Relaxed structures: K2RbBiF6

Biaxial strain was applied to K2RbBiF6 in the (11-20) plane. Positive strain is tensile. Indices refer to the conventional cell of the ordered crystal (R3). The atoms and the rest of the lattice relaxed, so that the only stress is the imposed one.

K2RbBiF6 (R3), relaxed in LDA (SIESTA):
{"group": "R3", "cell": {"a": 6.464, "c": 16.067}, "sites": [["Bi", "3a", 0, 0, 0.2761], ["F", "9b", 0.0115, 0.3736, 0.5521], ["F", "9b", 0.0783, 0.6685, 0.0361], ["K", "3a", 0, 0, 0.497], ["K", "3a", 0, 0, 0.9894], ["Rb", "3a", 0, 0, 0.7682]]}

K2RbBiF6 (R3), +1% biaxial strain in the (11-20) plane, relaxed in r2SCAN (our DFT code):
10
Lattice="-4.7747 3.2581 3.2784 -0.0833 6.689 -0.0093 -4.7838 3.2667 -3.3011" pbc="T T T"
F -5.31 7.355 -2.452
F -4.689 3.99 -0.802
F -2.38 5.677 -0.84
Bi -2.657 3.649 -0.005
K -4.816 6.598 -0.007
Rb -7.397 10.157 -0.031
K -9.565 13.081 -0.034
F -7.098 6.047 1.141
F -3.625 8.57 1.218
F -3.518 4.845 1.643

K2RbBiF6 (R3), +1% biaxial strain in the (11-20) plane, relaxed in PBEsol (our DFT code):
10
Lattice="-4.8492 3.3902 3.2507 -0.201 6.7877 -0.0076 -4.8553 3.3973 -3.2671" pbc="T T T"
F -5.477 7.515 -2.443
F -4.813 4.126 -0.811
F -2.471 5.837 -0.847
Bi -2.763 3.794 -0.003
K -4.921 6.74 -0.005
Rb -7.626 10.472 -0.024
K -9.794 13.395 -0.027
F -7.213 6.247 1.177
F -3.749 8.766 1.189
F -3.625 4.992 1.667

K2RbBiF6 (R3), +1% biaxial strain in the (11-20) plane, relaxed in LDA (SIESTA):
10
Lattice="-4.7079 3.257 3.1864 -0.1453 6.593 -0.0079 -4.7161 3.2645 -3.2061" pbc="T T T"
F -5.24 7.275 -2.381
F -4.691 3.999 -0.825
F -2.366 5.699 -0.814
Bi -2.645 3.634 -0.004
K -4.748 6.504 -0.006
Rb -7.349 10.093 -0.027
K -9.473 12.953 -0.03
F -6.994 6.003 1.092
F -3.621 8.449 1.194
F -3.544 4.834 1.654

K2RbBiF6 (R3), +2% biaxial strain in the (11-20) plane, relaxed in r2SCAN (our DFT code):
10
Lattice="-4.8184 3.2862 3.234 -0.0841 6.7552 -0.0187 -4.8348 3.3033 -3.2772" pbc="T T T"
F -5.371 7.429 -2.454
F -4.726 4.035 -0.796
F -2.408 5.73 -0.842
Rb -7.469 10.275 -0.061
K -9.662 13.188 -0.067
Bi -2.687 3.699 -0.009
K -4.857 6.651 -0.014
F -7.172 6.11 1.105
F -3.653 8.656 1.168
F -3.555 4.89 1.642

K2RbBiF6 (R3), +2% biaxial strain in the (11-20) plane, relaxed in PBEsol (our DFT code):
10
Lattice="-4.8948 3.4203 3.21 -0.2029 6.8549 -0.015 -4.9059 3.4344 -3.2412" pbc="T T T"
F -5.542 7.59 -2.44
F -4.851 4.171 -0.804
F -2.499 5.89 -0.846
K -9.894 13.507 -0.053
Bi -2.794 3.844 -0.005
K -4.965 6.796 -0.009
Rb -7.697 10.59 -0.047
F -7.288 6.312 1.146
F -3.778 8.856 1.146
F -3.662 5.039 1.668

K2RbBiF6 (R3), +2% biaxial strain in the (11-20) plane, relaxed in LDA (SIESTA):
10
Lattice="-4.7522 3.2857 3.1419 -0.1467 6.6583 -0.0156 -4.7651 3.3003 -3.1763" pbc="T T T"
F -5.297 7.343 -2.381
F -4.732 4.039 -0.811
F -2.394 5.754 -0.808
K -9.573 13.06 -0.056
Bi -2.674 3.683 -0.006
K -4.789 6.557 -0.008
Rb -7.421 10.212 -0.05
F -7.068 6.069 1.055
F -3.648 8.535 1.145
F -3.578 4.878 1.655

K2RbBiF6 (R3), +3% biaxial strain in the (11-20) plane, relaxed in r2SCAN (our DFT code):
10
Lattice="-4.863 3.3145 3.1895 -0.0849 6.8215 -0.0275 -4.8849 3.3396 -3.2499" pbc="T T T"
F -5.431 7.501 -2.454
F -4.762 4.08 -0.79
F -2.437 5.784 -0.841
Rb -7.54 10.392 -0.086
K -9.761 13.296 -0.097
Bi -2.718 3.748 -0.011
K -4.899 6.705 -0.018
F -7.245 6.173 1.071
F -3.68 8.742 1.117
F -3.594 4.936 1.643

K2RbBiF6 (R3), +3% biaxial strain in the (11-20) plane, relaxed in PBEsol (our DFT code):
10
Lattice="-4.9406 3.4505 3.1685 -0.205 6.9221 -0.0222 -4.9561 3.4715 -3.2132" pbc="T T T"
F -5.607 7.666 -2.437
F -4.889 4.216 -0.795
F -2.528 5.944 -0.843
Rb -7.768 10.708 -0.068
K -9.995 13.619 -0.078
Bi -2.824 3.893 -0.007
K -5.009 6.852 -0.011
F -7.363 6.379 1.113
F -3.808 8.946 1.103
F -3.698 5.085 1.669

K2RbBiF6 (R3), +3% biaxial strain in the (11-20) plane, relaxed in LDA (SIESTA):
10
Lattice="-4.797 3.314 3.0945 -0.1482 6.7236 -0.0241 -4.8137 3.3367 -3.1428" pbc="T T T"
F -5.355 7.41 -2.381
F -4.771 4.081 -0.797
F -2.423 5.81 -0.798
Rb -7.489 10.331 -0.073
K -9.673 13.167 -0.083
Bi -2.704 3.732 -0.007
K -4.83 6.608 -0.01
F -7.141 6.137 1.014
F -3.677 8.62 1.094
F -3.613 4.922 1.657

K2RbBiF6 (R3), +3% biaxial strain in the (11-20) plane, other dimensions held, relaxed in r2SCAN (our DFT code):
10
Lattice="-4.8739 3.327 3.323 -0.0849 6.8214 0 -4.8739 3.327 -3.323" pbc="T T T"
F -5.442 7.487 -2.471
F -4.766 4.072 -0.794
F -2.435 5.775 -0.838
Bi -2.727 3.747 0.006
K -4.905 6.717 0.012
Rb -7.554 10.378 -0.01
K -9.73 13.301 -0.005
F -7.239 6.176 1.205
F -3.687 8.763 1.225
F -3.581 4.939 1.67

K2RbBiF6 (R3), +3% biaxial strain in the (11-20) plane, other dimensions held, relaxed in PBEsol (our DFT code):
10
Lattice="-4.9483 3.461 3.2914 -0.2049 6.9221 0 -4.9483 3.461 -3.2914" pbc="T T T"
F -5.618 7.657 -2.465
F -4.89 4.208 -0.806
F -2.526 5.934 -0.848
Bi -2.831 3.89 0.005
K -5.014 6.864 0.01
Rb -7.779 10.689 -0.01
K -9.968 13.628 -0.005
F -7.361 6.383 1.233
F -3.812 8.967 1.196
F -3.689 5.087 1.689

K2RbBiF6 (R3), +3% biaxial strain in the (11-20) plane, other dimensions held, relaxed in LDA (SIESTA):
10
Lattice="-4.8053 3.3253 3.2316 -0.1481 6.7235 0 -4.8053 3.3253 -3.2316" pbc="T T T"
F -5.374 7.404 -2.405
F -4.773 4.075 -0.817
F -2.417 5.796 -0.817
Bi -2.714 3.73 0.005
K -4.835 6.622 0.011
Rb -7.507 10.315 -0.01
K -9.642 13.179 -0.004
F -7.133 6.129 1.154
F -3.679 8.641 1.199
F -3.6 4.927 1.684
